Crystal record: VCo6Si6 (P6/mmm)

VCo6Si6 was derived from HfCo6Si6 (P6/mmm; itself made from HfCo6Ge6 by substitution) by replacing Hf by V.

Quantum ESPRESSO relaxed the cell in PBEsol, with GBRV 1.5 ultrasoft PBEsol pseudopotentials, cutoffs of 45 Ry for the orbitals and 360 Ry for the density, and Gaussian smearing of 0.1 eV. That geometry also served for r2SCAN (VASP). A copy was also relaxed with the machine-learned potential MACE-MPA-0.

Computing times, on virtual CPUs of a shared Intel Xeon server
Method | k-points | One run
PBEsol (Quantum ESPRESSO) | 7×7×4 | 1.7 min on 6 CPUs
r2SCAN (VASP) | 7×7×4 | not given
MACE-MPA-0 | n/a | under 1 s on 1 CPU
One run is the wall time to compute the 13-atom cell from scratch, at fixed geometry with those k-points, plus any analysis of its bands, orbitals and charges, which differs between methods.

The properties listed below are for a state with no moment on Co. The density of states is a broadened average over interpolated bands, and can be 20% or more from the value at the Fermi level itself.

Formation energy (eV/atom): PBEsol gives −0.559, MACE-MPA-0 gives −0.457
Volume per atom (Å³): PBEsol gives 11.20, MACE-MPA-0 gives 11.60
Bulk modulus (GPa): MACE-MPA-0 gives 189
Density of states within 0.4 eV of E_F (states/eV per atom): PBEsol gives 0.71, r2SCAN gives 0.59

It has no band gap in PBEsol, and the states at the Fermi level are mainly Co d and V d.

At 0 K, MACE-MPA-0 finds it unstable, with imaginary vibration at the zone centre (down to 39i cm⁻¹).

The crystal is hexagonal (P6/mmm). Its primitive cell in POSCAR format:
VCo6Si6
1.0
4.7783 0 0
-2.3891 4.1381 0
0 0 7.3667
Si Co V
6 6 1
Direct
0.6667 0.3333 0
0.3333 0.6667 0
0.6667 0.3333 0.5
0.3333 0.6667 0.5
0 0 0.6662
0 0 0.3338
0.5 0.5 0.7514
0.5 0 0.7514
0 0.5 0.7514
0.5 0.5 0.2486
0.5 0 0.2486
0 0.5 0.2486
0 0 0